Crystal record: AgAlB4 (Immm)

This crystal was modelled from MgAlB4 (Immm) by replacing Mg by Ag.

How was it computed?
The geometry is from r2SCAN (our DFT code, 500 eV cutoff) under symmetry constraints. Values from PBEsol (our DFT code) follow a separate relaxation.

Computing times, on virtual CPUs of a shared AMD EPYC server
Method | k-points | One run
r2SCAN (our DFT code) | 13×13×13 | 60 s on 1 CPU
PBEsol (our DFT code) | 13×13×13 | 48 s on 1 CPU
MVS (VASP) | 13×13×13 | not given
r2SCAN+D3(BJ) (GPAW) | 13×13×13 | not given
HSE06 (our DFT code) | 11×11×11 | 36 s on 6 CPUs
RPA@r2SCAN (VASP) | n/a | not given
One run is the wall time to compute the 6-atom cell from scratch, at fixed geometry with those k-points, plus any analysis of its bands, orbitals and charges, which differs between methods. The RPA's time for a cell covers about twenty starts of its program, on the primitive cell and several k-meshes, which count as one run.

The plasma energy is the unscreened one, from the bands' slopes on the Fermi surface, which was sampled on a fine grid of its own, and not on the k-mesh. It is not the plasmon's energy, which is shifted by transitions between bands. Among metals that have been measured, Drude fits to optical data mostly come within 10% of such values for simple and noble metals. They are up to about 40% lower for transition metals and their compounds, and lower still for strongly correlated ones. The mean over directions is a root mean square. The product ρλ of resistivity and mean free path follows from the Fermi surface alone, which was sampled on a fine grid of its own, and not on the k-mesh. It assumes one mean free path λ for all electrons, and gives neither ρ nor λ by itself. The smaller it is, the less resistivity a thin film's or wire's surfaces add. As a guide to real films it is rough: among metals that have been measured, fits to resistivity against thickness match it for some, and are larger for most, at times tenfold. The mean over directions is a harmonic one.

Where are the atoms?
The crystal is orthorhombic (Immm). Its primitive cell in POSCAR format:
AgAlB4
1.0
-1.5307 2.645 3.5166
1.5307 -2.645 3.5166
1.5307 2.645 -3.5166
B Ag Al
4 1 1
Direct
0.569 0.2405 0.3286
0.431 0.7595 0.6714
0.9119 0.2405 0.6714
0.0881 0.7595 0.3286
0 0 0
0.5 0.5 0

What does the calculation predict?
Method | Formation energy (eV/atom) | Volume per atom (Å³) | Drude plasma energy (mean over directions), in eV | Resistivity times mean free path, ρλ (mean over directions), in 10⁻¹⁶ Ω m²
r2SCAN | 0.315 | 9.49 | 6.73 | 10.9
PBEsol | 0.270 | 9.34 | 6.60 | 10.8

It has no band gap in r2SCAN. It has none in HSE06 either.

What is known of its stability?
At 0 K, PBEsol finds it unstable, with imaginary vibration at the zone centre (down to 52i cm⁻¹). In r2SCAN it is unstable against its elements. The RPA's numerical error is about 5 meV per atom in a crystal with a clear gap and 15 in one without, or at times three times that, so it doesn't resolve smaller differences. In RPA@r2SCAN (VASP), at the r2SCAN geometry, this crystal's formation energy from the elements is 0.296 eV/atom.